Relaxed structures: Ba2SrSi6

Films of Ba2SrSi6 with (11-20) faces were cut to different thicknesses. Each has the bulk's composition, and bare surfaces. The in-plane lattice was held at the bulk's, and all atoms relaxed.

The (11-20) surface of Ba2SrSi6 (P-3m1), 4.0 Å film, relaxed in PBEsol (Quantum ESPRESSO):
18
Lattice="15.4103 0 0 0 6.9501 0 0 0 15.0105" pbc="T T F"
Ba 2.617 3.475 6.312
Ba 12.794 3.475 6.312
Si 0.022 1.14 6.508
Si 5.221 1.141 6.502
Si 10.156 1.148 6.502
Sr 7.705 3.475 6.491
Si 5.254 5.802 6.502
Si 10.19 5.809 6.502
Si 15.389 5.81 6.508
Sr 7.705 0 8.519
Si 5.254 2.327 8.509
Si 10.19 2.334 8.509
Si 15.389 2.335 8.502
Si 0.022 4.615 8.502
Si 5.221 4.616 8.509
Si 10.156 4.623 8.509
Ba 2.617 0 8.699
Ba 12.794 0 8.699

The (11-20) surface of Ba2SrSi6 (P-3m1), 6.0 Å film, relaxed in PBEsol (Quantum ESPRESSO):
27
Lattice="15.4103 0 0 0 6.9501 0 0 0 17.021" pbc="T T F"
Ba 2.624 3.475 6.179
Ba 12.786 3.475 6.179
Sr 7.705 3.475 6.26
Si 0 1.18 6.41
Si 5.339 1.186 6.415
Si 10.072 1.186 6.415
Si 0 5.77 6.41
Si 5.338 5.764 6.415
Si 10.072 5.764 6.415
Ba 2.625 0 8.51
Sr 7.705 0 8.51
Ba 12.786 0 8.51
Si 0 2.281 8.51
Si 5.13 2.273 8.51
Si 10.281 2.273 8.51
Si 0 4.669 8.51
Si 5.13 4.677 8.51
Si 10.281 4.678 8.51
Si 0 1.18 10.611
Si 5.339 1.186 10.606
Si 10.072 1.186 10.606
Si 0 5.77 10.611
Si 5.338 5.764 10.606
Si 10.072 5.764 10.606
Ba 2.624 3.475 10.842
Sr 7.705 3.475 10.761
Ba 12.786 3.475 10.842

The (11-20) surface of Ba2SrSi6 (P-3m1), 8.0 Å film, relaxed in PBEsol (Quantum ESPRESSO):
36
Lattice="15.4103 0 0 0 6.9501 0 0 0 19.0314" pbc="T T F"
Ba 2.639 3.474 6.179
Ba 12.771 3.476 6.179
Sr 7.705 3.475 6.328
Si -0.001 1.179 6.384
Si 5.282 1.183 6.384
Si 10.128 1.184 6.384
Si 0.001 5.771 6.384
Si 5.282 5.767 6.384
Si 10.128 5.767 6.384
Sr 7.705 0 8.407
Ba 12.781 0.001 8.427
Ba 2.629 6.949 8.427
Si 0.006 2.275 8.459
Si 5.247 2.274 8.463
Si 10.163 2.274 8.463
Si 5.247 4.676 8.463
Si 10.163 4.677 8.463
Si 15.404 4.675 8.459
Si 5.247 1.201 10.569
Si 10.163 1.202 10.569
Si 15.404 1.2 10.572
Ba 2.629 3.474 10.605
Sr 7.705 3.475 10.624
Ba 12.781 3.476 10.605
Si 5.247 5.749 10.569
Si 10.163 5.749 10.569
Si 0.006 5.75 10.572
Si 0.001 2.296 12.647
Si 5.282 2.292 12.647
Si 10.128 2.292 12.647
Si -0.001 4.654 12.647
Si 5.282 4.658 12.647
Si 10.128 4.659 12.647
Sr 7.705 0 12.704
Ba 12.771 0.001 12.853
Ba 2.639 6.949 12.853
